Relaxed structures: Si3N4

The amount of Fe in Si3N4 was varied, by putting it in place of one Si atom (6-fold site) in cells of 56 and 14 atoms. In each cell the atoms and the lattice relaxed.

Si3N4 (Fd-3m), relaxed in RPBE (ABINIT):
{"group": "Fd-3m", "origin": 2, "cell": {"a": 7.813}, "sites": [["N", "32e", 0.0075, 0.0075, 0.7425], ["Si", "8a", 0.125, 0.125, 0.125], ["Si", "16d", 0, 0, 0.5]]}

Si3N4 (Fd-3m), relaxed in SCAN (VASP):
{"group": "Fd-3m", "origin": 2, "cell": {"a": 7.723}, "sites": [["N", "32e", 0.0074, 0.0074, 0.7426], ["Si", "8a", 0.125, 0.125, 0.125], ["Si", "16d", 0, 0, 0.5]]}

Fe substituting for Si (6-fold site) in Si3N4 (Fd-3m), 4.17% Fe, spin-polarized, relaxed in PBEsol (GPAW):
{"group": "R-3m", "cell": {"a": 11.001, "c": 13.45}, "sites": [["Fe", "3b", 0, 0, 0.5], ["N", "6c", 0, 0, 0.2579], ["N", "18h", 0, 0.5, 0.7425], ["N", "18h", 0.0803, 0.1606, 0.4118], ["N", "18h", 0.0882, 0.1765, 0.9191], ["N", "36i", 0.0105, 0.2552, 0.7477], ["Si", "6c", 0, 0, 0.1251], ["Si", "9d", 0, 0.5, 0.5], ["Si", "18f", 0, 0.25, 0], ["Si", "18h", 0.0017, 0.5008, 0.8749], ["Si", "18h", 0.0832, 0.1664, 0.6662]]}

Fe substituting for Si (6-fold site) in Si3N4 (Fd-3m), 16.7% Fe, spin-polarized, relaxed in PBEsol (GPAW):
{"group": "R-3m", "cell": {"a": 5.529, "c": 13.436}, "sites": [["Fe", "3b", 0, 0, 0.5], ["N", "6c", 0, 0, 0.2579], ["N", "18h", 0.0143, 0.5072, 0.2545], ["Si", "6c", 0, 0, 0.1253], ["Si", "9e", 0, 0.5, 0]]}

Fe substituting for Si (6-fold site) in Si3N4 (Fd-3m), 16.7% Fe, spin-polarized, relaxed in RPBE (ABINIT):
{"group": "R-3m", "cell": {"a": 5.569, "c": 13.542}, "sites": [["Fe", "3b", 0, 0, 0.5], ["N", "6c", 0, 0, 0.2578], ["N", "18h", 0.0138, 0.5069, 0.2548], ["Si", "6c", 0, 0, 0.1251], ["Si", "9e", 0, 0.5, 0]]}

Fe substituting for Si (6-fold site) in Si3N4 (Fd-3m), 16.7% Fe, spin-polarized, relaxed in SCAN (VASP):
{"group": "R-3m", "cell": {"a": 5.503, "c": 13.391}, "sites": [["Fe", "3b", 0, 0, 0.5], ["N", "6c", 0, 0, 0.2578], ["N", "18h", 0.0133, 0.5067, 0.2548], ["Si", "6c", 0, 0, 0.1254], ["Si", "9e", 0, 0.5, 0]]}
